Trigonal BeMn3O6 from first principles

This crystal was derived from MgMn3O6 (R3) by replacing Mg by Be.

Method
Our DFT code relaxed the cell in HSE06, with our DFT code's soft PAW datasets, plane waves to 420 eV, Gaussian smearing of 0.02 eV, and energies, forces and stresses corrected to twice the k-points along each axis by r2SCAN's change. That geometry also served for LDA+U (VASP; U = 4.5 eV on Mn d). A copy was also relaxed with r2SCAN (our DFT code).

Computing times, on virtual CPUs of a shared AMD EPYC server
Method | k-points | One run
HSE06 (our DFT code) | 3×3×3 | 45 s on 1 CPU
r2SCAN (our DFT code) | 7×7×7 | 1.7 min on 1 CPU
LDA+U (VASP) | 7×7×7 | not given
TPSS (VASP) | 7×7×7 | not given
PBEsol+DMFT (w2dynamics) | 8×8×8 | not given
One run is the wall time to compute the 10-atom cell from scratch, at fixed geometry with those k-points, plus any analysis of its bands, orbitals and charges, which differs between methods. Semilocal runs correct the energies, forces and stresses of HSE06 (our DFT code) for a coarse k-mesh, and a single run's time leaves them out. DMFT's k-points and times are for primitive cells, which can have fewer atoms, and one run covers its bands and all the iterations of its loop.

The formation energy's elemental references include antiferromagnetic fcc Mn. The HSE06 k-mesh is coarse, which can put its gap about 0.05 eV off. Bulk BeMn3O6 was computed with one antiparallel order, which can lower its symmetry. At its relaxed geometry under PBEsol, the parallel order ends about 240 meV per magnetic atom higher, and no other order was tried. That test may not hold for HSE06, which finds much larger moments.

Properties
Property | HSE06 | r2SCAN | LDA+U
Band gap (eV) | 2.82 | 0.94 | 1.61
Formation energy (eV/atom) | −1.934 | −2.198 | n/a
Spin moment per atom (μB) | 0.10 | 0.10 | 0.10
Volume per atom (Å³) | 9.81 | 9.56 | n/a

PBEsol in our DFT code disagrees on the band gap, giving 0.03 eV. Dynamical mean-field theory (PBEsol+DMFT in w2dynamics; U = 6.8 eV and J = 0.76 eV on Mn d; a static U of 8 eV on O p) describes the paramagnet at 600 K. Such results depend on U and J, and a gap is typically 0.6 eV off. The paramagnet is an insulator, whose states are 62% Mn d just below the gap and 83% just above. It has a gap of about 2.6 eV and unscreened d moments of up to 4.8 μB. These are doubtful, since the loop parted the Mn sites' d counts by 0.6 electrons, which may be an artefact of its fixed density.

Stability
At 0 K, HSE06 finds no imaginary vibration at the zone centre.

Structure
{"space_group": "R3 (No. 146, hexagonal axes)", "abc_angstrom": [4.8, 4.8, 14.744], "angles": [90, 90, 120], "sites": [["O", "9b", 0.0308, 0.3269, 0.1308], ["O", "9b", 0.0005, 0.656, 0.2724], ["Be", "3a", 0, 0, 0.94], ["Mn", "3a", 0, 0, 0.2021], ["Mn", "3a", 0, 0, 0.528], ["Mn", "3a", 0, 0, 0.7208]]}